Relaxed structures: SnO

Sheets with different numbers of (001) layers were taken from layered SnO, stacked as in the bulk. Each sheet stands free in vacuum, and its atoms and in-plane lattice relaxed.

SnO (P4/nmm), relaxed in PBE+D3(BJ) (GPAW):
{"group": "P4/nmm", "origin": 2, "cell": {"a": 3.822, "c": 4.74}, "sites": [["O", "2a", 0.25, 0.75, 0], ["Sn", "2c", 0.25, 0.25, 0.2445]]}

A sheet of SnO (P4/nmm), 1 layer, relaxed in PBE+D3(BJ) (GPAW):
4
Lattice="3.804 0 0 0 3.804 0 0 0 15.3239" pbc="T T F"
Sn 1.902 0 6.478
O 0 0 7.662
O 1.902 1.902 7.662
Sn 0 1.902 8.846

A sheet of SnO (P4/nmm), 1 layer, relaxed in optB88-vdW (SIESTA):
4
Lattice="3.8766 0 0 0 3.8766 0 0 0 15.3239" pbc="T T F"
Sn 1.938 0 6.46
O 0 0 7.662
O 1.938 1.938 7.662
Sn 0 1.938 8.864

A sheet of SnO (P4/nmm), 2 layers, relaxed in PBE+D3(BJ) (GPAW):
8
Lattice="3.8124 0 0 0 3.8124 0 0 0 20.0704" pbc="T T F"
Sn 1.906 0 6.458
O 0 0 7.633
O 1.906 1.906 7.633
Sn 0 1.906 8.804
Sn 1.906 0 11.266
O 0 0 12.437
O 1.906 1.906 12.437
Sn 0 1.906 13.612

A sheet of SnO (P4/nmm), 2 layers, relaxed in optB88-vdW (SIESTA):
8
Lattice="3.8963 0 0 0 3.8963 0 0 0 20.0704" pbc="T T F"
Sn 1.948 0 6.347
O 0 0 7.539
O 1.948 1.948 7.539
Sn 0 1.948 8.724
Sn 1.948 0 11.346
O 0 0 12.531
O 1.948 1.948 12.531
Sn 0 1.948 13.723

A sheet of SnO (P4/nmm), 3 layers, relaxed in PBE+D3(BJ) (GPAW):
12
Lattice="3.8164 0 0 0 3.8164 0 0 0 24.8168" pbc="T T F"
Sn 1.908 0 6.454
O 0 0 7.627
O 1.908 1.908 7.627
Sn 0 1.908 8.797
Sn 1.908 0 11.247
O 0 0 12.408
O 1.908 1.908 12.408
Sn 0 1.908 13.57
Sn 1.908 0 16.02
O 0 0 17.19
O 1.908 1.908 17.19
Sn 0 1.908 18.362

A sheet of SnO (P4/nmm), 3 layers, relaxed in optB88-vdW (SIESTA):
12
Lattice="3.9026 0 0 0 3.9026 0 0 0 24.8168" pbc="T T F"
Sn 1.951 0 6.214
O 0 0 7.404
O 1.951 1.951 7.404
Sn 0 1.951 8.587
Sn 1.951 0 11.229
O 0 0 12.408
O 1.951 1.951 12.408
Sn 0 1.951 13.588
Sn 1.951 0 16.23
O 0 0 17.413
O 1.951 1.951 17.413
Sn 0 1.951 18.603

A sheet of SnO (P4/nmm), 5 layers, relaxed in PBE+D3(BJ) (GPAW):
20
Lattice="3.8189 0 0 0 3.8189 0 0 0 34.3096" pbc="T T F"
Sn 1.909 0 6.443
O 0 0 7.615
O 1.909 1.909 7.615
Sn 0 1.909 8.784
Sn 1.909 0 11.235
O 0 0 12.395
O 1.909 1.909 12.395
Sn 0 1.909 13.555
Sn 1.909 0 15.995
O 0 0 17.155
O 1.909 1.909 17.155
Sn 0 1.909 18.315
Sn 1.909 0 20.755
O 0 0 21.915
O 1.909 1.909 21.915
Sn 0 1.909 23.075
Sn 1.909 0 25.525
O 0 0 26.694
O 1.909 1.909 26.694
Sn 0 1.909 27.866

A sheet of SnO (P4/nmm), 5 layers, relaxed in optB88-vdW (SIESTA):
20
Lattice="3.9083 0 0 0 3.9083 0 0 0 34.3096" pbc="T T F"
Sn 1.954 0 5.967
O 0 0 7.155
O 1.954 1.954 7.155
Sn 0 1.954 8.336
Sn 1.954 0 10.979
O 0 0 12.156
O 1.954 1.954 12.156
Sn 0 1.954 13.334
Sn 1.954 0 15.977
O 0 0 17.155
O 1.954 1.954 17.155
Sn 0 1.954 18.332
Sn 1.954 0 20.976
O 0 0 22.154
O 1.954 1.954 22.154
Sn 0 1.954 23.331
Sn 1.954 0 25.974
O 0 0 27.155
O 1.954 1.954 27.155
Sn 0 1.954 28.343
